Relaxed structures: Sr2Rh2Ni

In Sr2Rh2Ni, every Ni atom was replaced by Fe, Co or Ru. Each began in the structure of Sr2Rh2Ni, and the atoms and the lattice relaxed within its symmetry.

Sr2Rh2Ni (Immm), relaxed in PBEsol (VASP):
{"group": "Immm", "cell": {"a": 4.363, "b": 5.112, "c": 9.42}, "sites": [["Ni", "2b", 0, 0.5, 0.5], ["Rh", "4g", 0, 0.251, 0], ["Sr", "4i", 0, 0, 0.3053]]}
